Relaxed structures: WMoCuAl5

In WMoCuAl5, one W atom in 4 was replaced by Ti, Mn or Hf. All runs used one cell of 32 atoms, in which the atoms and the lattice relaxed.

WMoCuAl5 (P4/mmm), relaxed in r2SCAN (VASP):
{"group": "P4/mmm", "cell": {"a": 3.754, "c": 8.219}, "sites": [["Al", "1c", 0.5, 0.5, 0], ["Al", "4i", 0, 0.5, 0.2617], ["Cu", "1b", 0, 0, 0.5], ["Mo", "1a", 0, 0, 0], ["W", "1d", 0.5, 0.5, 0.5]]}

WMoCuAl5 (P4/mmm), relaxed in PBEsol (VASP):
{"group": "P4/mmm", "cell": {"a": 3.747, "c": 8.227}, "sites": [["Al", "1c", 0.5, 0.5, 0], ["Al", "4i", 0, 0.5, 0.2617], ["Cu", "1b", 0, 0, 0.5], ["Mo", "1a", 0, 0, 0], ["W", "1d", 0.5, 0.5, 0.5]]}

Ti substituting for W in WMoCuAl5 (P4/mmm), 1 in 4, relaxed in r2SCAN (VASP):
{"group": "I4/mmm", "cell": {"a": 7.507, "c": 16.528}, "sites": [["Al", "4d", 0, 0.5, 0.25], ["Al", "4e", 0, 0, 0.2523], ["Al", "16n", 0, 0.2497, 0.1194], ["Al", "16n", 0, 0.2513, 0.3799], ["Cu", "8h", 0.2488, 0.2488, 0.5], ["Mo", "8f", 0.25, 0.25, 0.25], ["Ti", "2b", 0, 0, 0.5], ["W", "2a", 0, 0, 0], ["W", "4c", 0, 0.5, 0]]}

Ti substituting for W in WMoCuAl5 (P4/mmm), 1 in 4, relaxed in PBEsol (VASP):
{"group": "I4/mmm", "cell": {"a": 7.493, "c": 16.531}, "sites": [["Al", "4d", 0, 0.5, 0.25], ["Al", "4e", 0, 0, 0.2519], ["Al", "16n", 0, 0.2497, 0.1193], ["Al", "16n", 0, 0.251, 0.3801], ["Cu", "8h", 0.2487, 0.2487, 0.5], ["Mo", "8f", 0.25, 0.25, 0.25], ["Ti", "2b", 0, 0, 0.5], ["W", "2a", 0, 0, 0], ["W", "4c", 0, 0.5, 0]]}

Mn substituting for W in WMoCuAl5 (P4/mmm), 1 in 4, spin-polarized, relaxed in r2SCAN (VASP):
{"group": "I4/mmm", "cell": {"a": 7.507, "c": 16.333}, "sites": [["Al", "4d", 0, 0.5, 0.25], ["Al", "4e", 0, 0, 0.252], ["Al", "16n", 0, 0.2493, 0.3824], ["Al", "16n", 0, 0.2505, 0.119], ["Cu", "8h", 0.2444, 0.2444, 0.5], ["Mn", "2b", 0, 0, 0.5], ["Mo", "8f", 0.25, 0.25, 0.25], ["W", "2a", 0, 0, 0], ["W", "4c", 0, 0.5, 0]]}

Mn substituting for W in WMoCuAl5 (P4/mmm), 1 in 4, spin-polarized, relaxed in PBEsol (VASP):
{"group": "I4/mmm", "cell": {"a": 7.487, "c": 16.323}, "sites": [["Al", "4d", 0, 0.5, 0.25], ["Al", "4e", 0, 0, 0.2515], ["Al", "16n", 0, 0.2483, 0.3831], ["Al", "16n", 0, 0.2507, 0.119], ["Cu", "8h", 0.2442, 0.2442, 0.5], ["Mn", "2b", 0, 0, 0.5], ["Mo", "8f", 0.25, 0.25, 0.25], ["W", "2a", 0, 0, 0], ["W", "4c", 0, 0.5, 0]]}

Hf substituting for W in WMoCuAl5 (P4/mmm), 1 in 4, relaxed in r2SCAN (VASP):
{"group": "I4/mmm", "cell": {"a": 7.528, "c": 16.624}, "sites": [["Al", "4d", 0, 0.5, 0.25], ["Al", "4e", 0, 0, 0.2524], ["Al", "16n", 0, 0.2491, 0.1194], ["Al", "16n", 0, 0.2538, 0.3779], ["Cu", "8h", 0.2476, 0.2476, 0], ["Hf", "2b", 0, 0, 0.5], ["Mo", "8f", 0.25, 0.25, 0.25], ["W", "2a", 0, 0, 0], ["W", "4c", 0, 0.5, 0]]}

Hf substituting for W in WMoCuAl5 (P4/mmm), 1 in 4, relaxed in PBEsol (VASP):
{"group": "I4/mmm", "cell": {"a": 7.513, "c": 16.63}, "sites": [["Al", "4d", 0, 0.5, 0.25], ["Al", "4e", 0, 0, 0.2519], ["Al", "16n", 0, 0.2491, 0.1193], ["Al", "16n", 0, 0.2536, 0.3781], ["Cu", "8h", 0.2474, 0.2474, 0], ["Hf", "2b", 0, 0, 0.5], ["Mo", "8f", 0.25, 0.25, 0.25], ["W", "2a", 0, 0, 0], ["W", "4c", 0, 0.5, 0]]}
